Relaxed structures: Ta2O5

The amount of Sn in Ta2O5 was varied, by putting it in place of one Ta atom in cells of 42, 28 and 14 atoms. In each cell the atoms and the lattice relaxed.

Sn substituting for Ta in Ta2O5 (Cmmm), 8.33% Sn, relaxed in r2SCAN:
42
Lattice="-3.8491 -7.7327 0.03 5.7222 0.0003 -6.5773 5.824 0.0003 6.4873" pbc="T T T"
O 2.848 -5.794 -5.227
Ta 2.846 -3.866 -5.195
Ta 6.708 -0.005 -5.22
O 2.861 -3.866 -3.293
O 6.735 -0.001 -3.316
Ta -0.971 -7.716 -1.353
O 6.72 -5.758 -1.385
Ta 2.876 -3.866 -1.39
Ta 6.724 -3.895 -1.42
O 6.698 -1.938 -1.375
Ta 6.722 -0.016 -1.413
O -0.946 -5.794 -1.315
O 2.855 -5.794 -1.345
O 2.897 -1.938 -1.346
O 0.96 -3.859 -0.859
O 4.799 -3.873 -0.889
O 8.653 -3.866 -0.91
O 4.804 0 -0.893
O 8.596 -0.005 -0.866
O -2.836 -7.727 -0.777
O 2.893 -3.866 0.821
O 6.742 -3.867 0.794
O 6.735 -0.002 0.808
O 10.591 0.001 0.804
O -0.949 -7.73 0.868
O -0.956 -3.865 0.854
O 4.819 -1.946 1.239
Ta 4.808 -7.727 1.327
O 0.973 -5.786 1.269
O 4.817 -5.799 1.273
Ta 4.82 -3.858 1.322
O 0.976 -1.933 1.303
O 8.667 -1.938 1.261
Ta 0.974 -3.874 1.352
Ta 4.822 0 1.357
O 4.81 -7.731 3.232
O 0.996 -3.853 3.246
O 4.827 -3.879 3.216
O 4.836 0 3.176
Ta 4.851 -3.837 5.127
O 4.856 -1.974 5.163
Sn 4.852 0 5.173

Sn substituting for Ta in Ta2O5 (Cmmm), 8.33% Sn, relaxed in PBEsol:
42
Lattice="-3.8506 -7.7364 0.03 5.7241 0.0005 -6.5686 5.8258 0.0005 6.4786" pbc="T T T"
O 2.85 -5.797 -5.214
Ta 2.847 -3.868 -5.192
Ta 6.71 -0.005 -5.214
O 2.862 -3.868 -3.287
O 6.739 -0.002 -3.309
O 6.722 -5.758 -1.386
Ta 2.877 -3.868 -1.384
Ta 6.726 -3.892 -1.414
O 6.698 -1.94 -1.377
Ta 6.724 -0.013 -1.406
Ta -0.971 -7.722 -1.346
O -0.945 -5.796 -1.317
O 2.855 -5.798 -1.348
O 2.899 -1.938 -1.348
O 0.961 -3.859 -0.856
O 4.8 -3.876 -0.886
O 8.656 -3.867 -0.905
O 4.806 0 -0.888
O 8.597 -0.006 -0.859
O -2.835 -7.73 -0.77
O 2.894 -3.868 0.818
O 6.744 -3.868 0.792
O 6.739 -0.003 0.802
O 10.594 0.001 0.812
O -0.951 -7.733 0.862
O -0.956 -3.867 0.852
O 4.82 -1.947 1.235
Ta 4.81 -7.73 1.325
O 0.974 -5.788 1.264
O 4.816 -5.801 1.274
Ta 0.974 -3.875 1.346
Ta 4.822 -3.86 1.316
O 0.978 -1.934 1.304
O 8.669 -1.938 1.265
Ta 4.823 0 1.341
O 4.81 -7.733 3.23
O 0.996 -3.855 3.241
O 4.829 -3.88 3.211
O 4.837 0 3.163
Ta 4.853 -3.843 5.125
O 4.857 -1.977 5.153
Sn 4.853 0 5.162

Sn substituting for Ta in Ta2O5 (Cmmm), 12.5% Sn, relaxed in r2SCAN:
28
Lattice="0 7.7357 0 -1.9785 3.8678 -6.5297 -7.7068 3.8678 0.0591" pbc="T T T"
O -2.941 7.736 -5.681
O -6.772 7.736 -5.61
O -6.797 11.603 -5.624
O -2.94 11.603 -5.635
O -4.858 5.803 -5.17
O -8.713 9.664 -5.223
O -4.858 9.668 -5.17
O -8.713 13.543 -5.223
Ta -8.703 7.736 -5.118
Ta -4.851 7.736 -5.138
Ta -8.717 11.603 -5.091
Ta -4.873 11.603 -5.145
O -1.011 7.736 -3.331
O -8.696 7.736 -3.228
O -4.817 7.736 -3.234
O -4.855 11.603 -3.231
Ta -0.971 3.868 -1.365
O -0.983 1.973 -1.329
Ta -4.829 3.868 -1.338
O -4.81 5.802 -1.272
O -0.983 5.763 -1.329
Ta -4.828 7.736 -1.333
Sn -0.977 7.736 -1.329
O -4.81 9.669 -1.272
O -6.687 3.868 -0.771
O -2.902 3.868 -0.804
O -6.744 7.736 -0.827
O -2.954 7.736 -0.767

Sn substituting for Ta in Ta2O5 (Cmmm), 12.5% Sn, relaxed in PBEsol:
28
Lattice="0 7.7399 0 -1.981 3.87 -6.5227 -7.7099 3.87 0.0571" pbc="T T T"
O -2.946 7.74 -5.677
O -6.777 7.74 -5.609
O -6.8 11.61 -5.625
O -2.944 11.61 -5.619
O -4.866 5.807 -5.159
O -8.717 9.669 -5.224
O -4.866 9.673 -5.159
O -8.717 13.551 -5.224
Ta -8.709 7.74 -5.117
Ta -4.855 7.74 -5.136
Ta -8.723 11.61 -5.101
Ta -4.876 11.61 -5.141
O -1.012 7.74 -3.336
O -8.7 7.74 -3.225
O -4.822 7.74 -3.23
O -4.859 11.61 -3.225
Ta -0.973 3.87 -1.358
O -0.983 1.976 -1.331
Ta -4.828 3.87 -1.331
O -4.807 5.805 -1.274
O -0.983 5.763 -1.331
Ta -4.831 7.74 -1.328
Sn -0.977 7.74 -1.332
O -4.807 9.675 -1.274
O -6.687 3.87 -0.766
O -2.902 3.87 -0.8
O -6.747 7.74 -0.825
O -2.957 7.74 -0.76

Sn substituting for Ta in Ta2O5 (Cmmm), 12.5% Sn, relaxed in HSE06:
28
Lattice="0 7.7172 0 -1.9771 3.8586 -6.5212 -7.7017 3.8586 0.0591" pbc="T T T"
O -2.94 7.717 -5.67
O -6.768 7.717 -5.613
O -6.791 11.576 -5.627
O -2.94 11.576 -5.619
O -4.863 5.789 -5.155
O -8.702 9.64 -5.215
O -4.863 9.645 -5.155
O -8.702 13.511 -5.215
Ta -8.7 7.717 -5.109
Ta -4.846 7.717 -5.13
Ta -8.712 11.576 -5.085
Ta -4.867 11.576 -5.135
O -8.71 11.576 -3.271
O -8.689 7.717 -3.224
O -4.812 7.717 -3.229
O -4.854 11.576 -3.225
Ta -0.97 3.859 -1.365
O -0.983 1.969 -1.32
Ta -4.828 3.859 -1.333
O -0.983 5.748 -1.32
O -4.806 5.788 -1.286
Ta -4.822 7.717 -1.329
Sn -0.976 7.717 -1.335
O -4.806 9.646 -1.286
O -6.685 3.859 -0.769
O -2.901 3.859 -0.801
O -6.738 7.717 -0.827
O -2.95 7.717 -0.762

Sn substituting for Ta in Ta2O5 (Cmmm), 25% Sn, spin-polarized, relaxed in r2SCAN:
14
Lattice="-3.8715 3.8846 0.0283 3.8715 3.8846 -0.0283 -1.9901 0 -6.5471" pbc="T T T"
O -2.949 3.885 -5.666
O 0.917 3.885 -5.696
O -1.011 1.949 -5.233
Ta -1.021 3.885 -5.197
O -1.011 5.82 -5.233
Ta -4.88 3.885 -5.144
O -4.874 3.885 -3.306
O -0.998 3.885 -3.292
O -0.972 1.976 -1.366
Ta -0.983 3.885 -1.368
Sn 2.897 3.885 -1.353
O -0.972 5.793 -1.366
O -2.858 3.885 -0.785
O 0.913 3.885 -0.797

Sn substituting for Ta in Ta2O5 (Cmmm), 25% Sn, spin-polarized, relaxed in PBEsol:
14
Lattice="-3.8737 3.8851 0.0284 3.8737 3.8851 -0.0284 -1.991 0 -6.5467" pbc="T T T"
O -2.95 3.885 -5.665
O 0.917 3.885 -5.687
O -1.011 1.95 -5.241
Ta -1.021 3.885 -5.195
O -1.011 5.821 -5.241
Ta -4.882 3.885 -5.15
O -4.874 3.885 -3.312
O -1 3.885 -3.29
O -0.973 1.979 -1.362
Ta -0.982 3.885 -1.365
Sn 2.897 3.885 -1.357
O -0.973 5.791 -1.362
O -2.857 3.885 -0.778
O 0.911 3.885 -0.792

Sn substituting for Ta in Ta2O5 (Cmmm), 25% Sn, spin-polarized, relaxed in HSE06:
14
Lattice="-3.8674 3.8381 0.0503 3.8674 3.8381 -0.0503 -1.9513 0 -6.6167" pbc="T T T"
O 0.933 3.838 -5.805
O -2.887 3.838 -5.727
Ta -4.805 3.838 -5.347
Ta -0.97 3.838 -5.221
O -0.981 1.893 -5.142
O -0.981 5.783 -5.142
O -4.845 3.838 -3.345
O -0.908 3.838 -3.333
O -1.006 1.941 -1.459
O -1.006 5.735 -1.459
Ta -0.95 3.838 -1.427
Sn 2.85 3.838 -1.341
O -2.856 3.838 -0.753
O 0.888 3.838 -0.767
